Sb6STe8 (C2/m)

The starting structure is that of Sb2Te3 (R-3m), with 1/9 of the Te replaced by S in one ordered arrangement.

VASP relaxed the cell in PBE+D3(BJ), with PBE PAW potentials (S, Sb, Te), a 370 eV cutoff, Gaussian smearing of 0.02 eV. A copy was also relaxed with the machine-learned potential PET-OMat-S+D3(BJ).

Computing times, on virtual CPUs of a shared server
Method | k-points | One run
PBE+D3(BJ) (VASP) | 6×3×6 | 3.9 min on 2 CPUs
SCAN (VASP) | 6×3×6 | 12 min on 4 CPUs
PET-OMat-S+D3(BJ) | n/a | under 1 s on 1 CPU
One run is the wall time to compute the 15-atom cell from scratch, at fixed geometry with those k-points, plus any analysis of its bands, orbitals and charges, which differs between methods.

The formation energy's elemental references include the S8 molecule.

The crystal is monoclinic (C2/m). Its primitive cell in extended XYZ format, in Å:
15
Lattice="0 4.2244 0 -2.4304 0 9.887 10.9697 -2.1122 0.0064" pbc="T T T"
S 0 0 0
Sb 6.12 2.112 1.929
Sb 6.181 2.112 7.949
Sb 2.359 0 1.945
Sb 2.42 0 7.964
Sb 9.873 0 1.716
Sb -1.334 2.112 8.178
Te 3.711 2.112 6.267
Te 8.666 2.112 3.475
Te -0.126 0 6.419
Te 4.828 0 3.626
Te 4.898 0 9.865
Te 7.361 0 6.197
Te 1.179 2.112 3.696
Te 3.641 2.112 0.028

At 0 K, PET-OMat-S+D3(BJ) finds a vibration that is very soft or unstable.

Formation energy (eV/atom): PBE+D3(BJ) gives −0.143, PET-OMat-S+D3(BJ) gives −0.145
Volume per atom (Å³): PBE+D3(BJ) gives 30.55, PET-OMat-S+D3(BJ) gives 30.83
Bulk modulus (GPa): PET-OMat-S+D3(BJ) gives 26

It has no band gap in PBE+D3(BJ).